Relaxed structures: In7Sn2

Biaxial strain was applied to In7Sn2 in the (11-20) plane. Positive strain is tensile. Indices refer to the conventional cell of the ordered crystal (P-31m). On the cubic axes of the simpler crystal in which In and Sn aren't told apart, (11-20) is of the type {211}. The atoms and the rest of the lattice relaxed, so that the only stress is the imposed one.

In7Sn2 (P-31m), relaxed in r2SCAN (our DFT code):
{"group": "P-31m", "cell": {"a": 5.859, "c": 8.029}, "sites": [["In", "1a", 0, 0, 0], ["In", "6k", 0, 0.334, 0.3328], ["Sn", "2c", "1/3", "2/3", 0]]}

In7Sn2 (P-31m), relaxed in PBEsol (our DFT code):
{"group": "P-31m", "cell": {"a": 5.804, "c": 7.957}, "sites": [["In", "1a", 0, 0, 0], ["In", "6k", 0, 0.3336, 0.3332], ["Sn", "2c", "1/3", "2/3", 0]]}

In7Sn2 (P-31m), relaxed in AM05 (VASP):
{"group": "P-31m", "cell": {"a": 5.807, "c": 7.958}, "sites": [["In", "1a", 0, 0, 0], ["In", "6k", 0, 0.3335, 0.333], ["Sn", "2c", "1/3", "2/3", 0]]}

In7Sn2 (P-31m), relaxed in OFR2 (VASP):
{"group": "P-31m", "cell": {"a": 5.795, "c": 7.971}, "sites": [["In", "1a", 0, 0, 0], ["In", "6k", 0, 0.3337, 0.3329], ["Sn", "2c", "1/3", "2/3", 0]]}

In7Sn2 (P-31m), relaxed in r2SCAN+SOC (our DFT code):
{"group": "P-31m", "cell": {"a": 5.858, "c": 8.022}, "sites": [["In", "1a", 0, 0, 0], ["In", "6k", 0, 0.3338, 0.3329], ["Sn", "2c", "1/3", "2/3", 0]]}

In7Sn2 (P-31m), relaxed in HSE12s (our DFT code):
{"group": "P-31m", "cell": {"a": 5.881, "c": 8.041}, "sites": [["In", "1a", 0, 0, 0], ["In", "6k", 0, 0.3342, 0.3325], ["Sn", "2c", "1/3", "2/3", 0]]}

In7Sn2 (P-31m), relaxed in HSE06 (our DFT code):
{"group": "P-31m", "cell": {"a": 5.88, "c": 8.059}, "sites": [["In", "1a", 0, 0, 0], ["In", "6k", 0, 0.3342, 0.3323], ["Sn", "2c", "1/3", "2/3", 0]]}

In7Sn2 (P-31m), -0.8% biaxial strain in the (11-20) plane, relaxed in r2SCAN (our DFT code):
{"group": "C2/m", "cell": {"a": 5.905, "b": 10.067, "c": 7.965, "beta": 90.41}, "sites": [["In", "2a", 0, 0, 0], ["In", "4i", 0.1648, 0.5, 0.6672], ["In", "8j", 0.1666, 0.1666, 0.6664], ["Sn", "4g", 0, 0.3327, 0]]}

In7Sn2 (P-31m), -0.8% biaxial strain in the (11-20) plane, relaxed in PBEsol (our DFT code):
{"group": "C2/m", "cell": {"a": 5.846, "b": 9.972, "c": 7.893, "beta": 90.4}, "sites": [["In", "2a", 0, 0, 0], ["In", "4i", 0.1657, 0.5, 0.6667], ["In", "8j", 0.1665, 0.1665, 0.6663], ["Sn", "4g", 0, 0.3329, 0]]}

In7Sn2 (P-31m), -0.8% biaxial strain in the (11-20) plane, relaxed in OFR2 (VASP):
{"group": "C2/m", "cell": {"a": 5.841, "b": 9.954, "c": 7.906, "beta": 90.45}, "sites": [["In", "2a", 0, 0, 0], ["In", "4i", 0.1647, 0.5, 0.667], ["In", "8j", 0.166, 0.1666, 0.6664], ["Sn", "4g", 0, 0.3327, 0]]}

In7Sn2 (P-31m), -0.8% biaxial strain in the (11-20) plane, relaxed in r2SCAN+SOC (our DFT code):
{"group": "C2/m", "cell": {"a": 5.905, "b": 10.066, "c": 7.958, "beta": 90.36}, "sites": [["In", "2a", 0, 0, 0], ["In", "4i", 0.165, 0.5, 0.6671], ["In", "8j", 0.1666, 0.1665, 0.6663], ["Sn", "4g", 0, 0.3327, 0]]}

In7Sn2 (P-31m), -0.8% biaxial strain in the (11-20) plane, relaxed in HSE12s (our DFT code):
{"group": "C2/m", "cell": {"a": 5.919, "b": 10.105, "c": 7.978, "beta": 90.33}, "sites": [["In", "2a", 0, 0, 0], ["In", "4i", 0.1648, 0.5, 0.6673], ["In", "8j", 0.1666, 0.1668, 0.6669], ["Sn", "4g", 0, 0.3329, 0]]}

In7Sn2 (P-31m), -0.8% biaxial strain in the (11-20) plane, relaxed in HSE06 (our DFT code):
{"group": "C2/m", "cell": {"a": 5.92, "b": 10.102, "c": 7.995, "beta": 90.36}, "sites": [["In", "2a", 0, 0, 0], ["In", "4i", 0.1648, 0.5, 0.6675], ["In", "8j", 0.1667, 0.1668, 0.667], ["Sn", "4g", 0, 0.3328, 0]]}

In7Sn2 (P-31m), +0.8% biaxial strain in the (11-20) plane, relaxed in r2SCAN (our DFT code):
{"group": "C2/m", "cell": {"a": 5.822, "b": 10.229, "c": 8.093, "beta": 90.41}, "sites": [["In", "2a", 0, 0, 0], ["In", "4i", 0.1668, 0.5, 0.333], ["In", "8j", 0.167, 0.1673, 0.3322], ["Sn", "4g", 0, 0.3343, 0]]}

In7Sn2 (P-31m), +0.8% biaxial strain in the (11-20) plane, relaxed in PBEsol (our DFT code):
{"group": "C2/m", "cell": {"a": 5.765, "b": 10.133, "c": 8.021, "beta": 90.41}, "sites": [["In", "2a", 0, 0, 0], ["In", "4i", 0.1671, 0.5, 0.3331], ["In", "8j", 0.167, 0.1669, 0.3327], ["Sn", "4g", 0, 0.334, 0]]}

In7Sn2 (P-31m), +0.8% biaxial strain in the (11-20) plane, relaxed in OFR2 (VASP):
{"group": "C2/m", "cell": {"a": 5.762, "b": 10.115, "c": 8.034, "beta": 90.39}, "sites": [["In", "2a", 0, 0, 0], ["In", "4i", 0.1666, 0.5, 0.3328], ["In", "8j", 0.1669, 0.1671, 0.3325], ["Sn", "4g", 0, 0.3339, 0]]}

In7Sn2 (P-31m), +0.8% biaxial strain in the (11-20) plane, relaxed in r2SCAN+SOC (our DFT code):
{"group": "C2/m", "cell": {"a": 5.82, "b": 10.228, "c": 8.086, "beta": 90.39}, "sites": [["In", "2a", 0, 0, 0], ["In", "4i", 0.167, 0.5, 0.3331], ["In", "8j", 0.167, 0.1672, 0.3323], ["Sn", "4g", 0, 0.3343, 0]]}

In7Sn2 (P-31m), +0.8% biaxial strain in the (11-20) plane, relaxed in HSE12s (our DFT code):
{"group": "C2/m", "cell": {"a": 5.845, "b": 10.268, "c": 8.106, "beta": 90.4}, "sites": [["In", "2a", 0, 0, 0], ["In", "4i", 0.167, 0.5, 0.3326], ["In", "8j", 0.1675, 0.1673, 0.3319], ["Sn", "4g", 0, 0.3343, 0]]}

In7Sn2 (P-31m), +0.8% biaxial strain in the (11-20) plane, relaxed in HSE06 (our DFT code):
{"group": "C2/m", "cell": {"a": 5.844, "b": 10.265, "c": 8.124, "beta": 90.39}, "sites": [["In", "2a", 0, 0, 0], ["In", "4i", 0.1666, 0.5, 0.3323], ["In", "8j", 0.1673, 0.1673, 0.3318], ["Sn", "4g", 0, 0.3342, 0]]}

In7Sn2 (P-31m), +1.6% biaxial strain in the (11-20) plane, relaxed in r2SCAN (our DFT code):
{"group": "C2/m", "cell": {"a": 5.793, "b": 10.31, "c": 8.158, "beta": 90.74}, "sites": [["In", "2a", 0, 0, 0], ["In", "4i", 0.1667, 0.5, 0.3332], ["In", "8j", 0.1665, 0.1674, 0.3319], ["Sn", "4g", 0, 0.3352, 0]]}

In7Sn2 (P-31m), +1.6% biaxial strain in the (11-20) plane, relaxed in PBEsol (our DFT code):
{"group": "C2/m", "cell": {"a": 5.736, "b": 10.213, "c": 8.084, "beta": 90.72}, "sites": [["In", "2a", 0, 0, 0], ["In", "4i", 0.1672, 0.5, 0.3331], ["In", "8j", 0.1669, 0.167, 0.3325], ["Sn", "4g", 0, 0.3345, 0]]}

In7Sn2 (P-31m), +1.6% biaxial strain in the (11-20) plane, relaxed in AM05 (VASP):
{"group": "C2/m", "cell": {"a": 5.744, "b": 10.22, "c": 8.085, "beta": 90.73}, "sites": [["In", "2a", 0, 0, 0], ["In", "4i", 0.1677, 0.5, 0.3329], ["In", "8j", 0.1671, 0.1671, 0.3323], ["Sn", "4g", 0, 0.3343, 0]]}

In7Sn2 (P-31m), +1.6% biaxial strain in the (11-20) plane, relaxed in OFR2 (VASP):
{"group": "C2/m", "cell": {"a": 5.736, "b": 10.195, "c": 8.098, "beta": 90.74}, "sites": [["In", "2a", 0, 0, 0], ["In", "4i", 0.1666, 0.5, 0.3329], ["In", "8j", 0.1666, 0.1673, 0.3323], ["Sn", "4g", 0, 0.3346, 0]]}

In7Sn2 (P-31m), +1.6% biaxial strain in the (11-20) plane, relaxed in r2SCAN+SOC (our DFT code):
{"group": "C2/m", "cell": {"a": 5.791, "b": 10.309, "c": 8.15, "beta": 90.72}, "sites": [["In", "2a", 0, 0, 0], ["In", "4i", 0.167, 0.5, 0.3333], ["In", "8j", 0.1665, 0.1674, 0.332], ["Sn", "4g", 0, 0.3352, 0]]}

In7Sn2 (P-31m), +1.6% biaxial strain in the (11-20) plane, relaxed in HSE12s (our DFT code):
{"group": "C2/m", "cell": {"a": 5.818, "b": 10.35, "c": 8.171, "beta": 90.69}, "sites": [["In", "2a", 0, 0, 0], ["In", "4i", 0.1672, 0.5, 0.3328], ["In", "8j", 0.1672, 0.1675, 0.3316], ["Sn", "4g", 0, 0.3352, 0]]}

In7Sn2 (P-31m), +1.6% biaxial strain in the (11-20) plane, relaxed in HSE06 (our DFT code):
{"group": "C2/m", "cell": {"a": 5.82, "b": 10.347, "c": 8.189, "beta": 90.67}, "sites": [["In", "2a", 0, 0, 0], ["In", "4i", 0.1667, 0.5, 0.3323], ["In", "8j", 0.1672, 0.1674, 0.3316], ["Sn", "4g", 0, 0.3348, 0]]}

In7Sn2 (P-31m), +1.6% biaxial strain in the (11-20) plane, other dimensions held, relaxed in r2SCAN (our DFT code):
{"group": "C2/m", "cell": {"a": 5.859, "b": 10.31, "c": 8.157, "beta": 90.0}, "sites": [["In", "2a", 0, 0, 0], ["In", "4i", 0.166, 0.5, 0.3323], ["In", "8j", 0.1667, 0.1673, 0.332], ["Sn", "4g", 0, 0.3338, 0]]}

In7Sn2 (P-31m), +1.6% biaxial strain in the (11-20) plane, other dimensions held, relaxed in PBEsol (our DFT code):
{"group": "C2/m", "cell": {"a": 5.804, "b": 10.213, "c": 8.084, "beta": 90.0}, "sites": [["In", "2a", 0, 0, 0], ["In", "4i", 0.1666, 0.5, 0.3326], ["In", "8j", 0.1668, 0.167, 0.3325], ["Sn", "4g", 0, 0.3336, 0]]}

In7Sn2 (P-31m), +1.6% biaxial strain in the (11-20) plane, other dimensions held, relaxed in OFR2 (VASP):
{"group": "C2/m", "cell": {"a": 5.793, "b": 10.195, "c": 8.097, "beta": 90.0}, "sites": [["In", "2a", 0, 0, 0], ["In", "4i", 0.1662, 0.5, 0.3325], ["In", "8j", 0.1668, 0.1672, 0.3323], ["Sn", "4g", 0, 0.3337, 0]]}

In7Sn2 (P-31m), +1.6% biaxial strain in the (11-20) plane, other dimensions held, relaxed in r2SCAN+SOC (our DFT code):
{"group": "C2/m", "cell": {"a": 5.858, "b": 10.309, "c": 8.15, "beta": 90.0}, "sites": [["In", "2a", 0, 0, 0], ["In", "4i", 0.1662, 0.5, 0.3324], ["In", "8j", 0.1667, 0.1672, 0.3321], ["Sn", "4g", 0, 0.3337, 0]]}

In7Sn2 (P-31m), +1.6% biaxial strain in the (11-20) plane, other dimensions held, relaxed in HSE12s (our DFT code):
{"group": "C2/m", "cell": {"a": 5.881, "b": 10.35, "c": 8.171, "beta": 90.0}, "sites": [["In", "2a", 0, 0, 0], ["In", "4i", 0.1662, 0.5, 0.332], ["In", "8j", 0.1671, 0.1673, 0.3316], ["Sn", "4g", 0, 0.3337, 0]]}

In7Sn2 (P-31m), +1.6% biaxial strain in the (11-20) plane, other dimensions held, relaxed in HSE06 (our DFT code):
{"group": "C2/m", "cell": {"a": 5.88, "b": 10.347, "c": 8.189, "beta": 90.0}, "sites": [["In", "2a", 0, 0, 0], ["In", "4i", 0.166, 0.5, 0.3316], ["In", "8j", 0.1671, 0.1673, 0.3315], ["Sn", "4g", 0, 0.3336, 0]]}
